Relaxed structures: Ge3C

Films of Ge3C with (11-20) faces were cut to different thicknesses. Each has the bulk's composition, and bare surfaces. The in-plane lattice was held at the bulk's, and all atoms relaxed.

Ge3C (P3m1), relaxed in PBE (SIESTA):
{"group": "P3m1", "cell": {"a": 3.681, "c": 6.225}, "sites": [["C", "1b", "1/3", "2/3", 0.9341], ["Ge", "1b", "1/3", "2/3", 0.6065], ["Ge", "1c", "2/3", "1/3", 0.0282], ["Ge", "1c", "2/3", "1/3", 0.4312]]}

The (11-20) surface of Ge3C (P3m1), 3.6 Å film, relaxed in PBEsol (GPAW):
8
Lattice="6.1325 0 0 0 6.2094 0 0 0 14.7944" pbc="T T F"
Ge 3.571 5.435 5.914
Ge 5.69 5.433 7.134
C 0.557 0.776 7.4
Ge 2.447 0.775 7.399
C 0.557 3.88 7.395
Ge 2.447 3.88 7.395
Ge 5.69 2.329 7.66
Ge 3.571 2.33 8.88

The (11-20) surface of Ge3C (P3m1), 3.6 Å film, relaxed in PBE (SIESTA):
8
Lattice="6.2259 0 0 0 6.3759 0 0 0 14.7944" pbc="T T F"
Ge 3.63 5.58 5.894
Ge 5.788 5.579 7.156
C 0.56 0.797 7.398
Ge 2.474 0.796 7.398
C 0.56 3.985 7.397
Ge 2.474 3.984 7.396
Ge 5.788 2.391 7.638
Ge 3.63 2.392 8.9

The (11-20) surface of Ge3C (P3m1), 5.4 Å film, relaxed in PBEsol (GPAW):
12
Lattice="6.1325 0 0 0 6.2094 0 0 0 16.5888" pbc="T T F"
Ge 3.481 4.825 5.925
Ge 2.401 0.8 6.585
C 0.526 0.959 6.821
Ge 5.703 5.477 6.955
Ge 3.551 2.221 8.294
Ge 6.058 2.195 8.294
C 0.482 4.19 8.294
Ge 2.482 4.528 8.294
Ge 5.703 5.477 9.634
C 0.526 0.959 9.768
Ge 2.401 0.8 10.003
Ge 3.481 4.825 10.664

The (11-20) surface of Ge3C (P3m1), 5.4 Å film, relaxed in PBE (SIESTA):
12
Lattice="6.2259 0 0 0 6.3759 0 0 0 16.5888" pbc="T T F"
Ge 3.525 4.977 5.872
Ge 2.433 0.831 6.536
C 0.534 0.981 6.817
Ge 5.812 5.617 6.922
Ge 3.584 2.261 8.294
Ge 6.131 2.258 8.294
C 0.494 4.307 8.294
Ge 2.537 4.618 8.294
Ge 5.812 5.617 9.667
C 0.534 0.981 9.772
Ge 2.433 0.831 10.053
Ge 3.525 4.977 10.717

The (11-20) surface of Ge3C (P3m1), 7.2 Å film, relaxed in PBEsol (GPAW):
16
Lattice="6.1325 0 0 0 6.2094 0 0 0 18.3831" pbc="T T F"
Ge 3.469 4.931 5.742
Ge 2.423 0.714 6.744
C 0.543 0.848 7.047
Ge 5.624 5.445 7.021
Ge 2.465 4.372 8.028
C 0.455 4.18 8.249
Ge 3.517 2.184 8.331
Ge 6.033 2.165 8.367
Ge 6.033 5.27 10.016
C 0.455 1.075 10.134
Ge 3.517 5.288 10.052
Ge 2.465 1.267 10.355
C 0.543 3.952 11.336
Ge 5.624 2.341 11.362
Ge 2.423 3.819 11.639
Ge 3.469 1.826 12.641

The (11-20) surface of Ge3C (P3m1), 7.2 Å film, relaxed in PBE (SIESTA):
16
Lattice="6.2259 0 0 0 6.3759 0 0 0 18.3831" pbc="T T F"
Ge 3.525 5.074 5.678
Ge 2.44 0.737 6.684
C 0.545 0.874 6.996
Ge 5.737 5.591 6.968
Ge 2.515 4.479 8.007
C 0.467 4.298 8.226
Ge 3.558 2.235 8.302
Ge 6.117 2.215 8.341
Ge 6.117 5.403 10.043
Ge 3.558 5.423 10.081
C 0.467 1.11 10.157
Ge 2.515 1.291 10.376
Ge 5.737 2.403 11.416
C 0.545 4.062 11.387
Ge 2.44 3.925 11.699
Ge 3.525 1.886 12.705
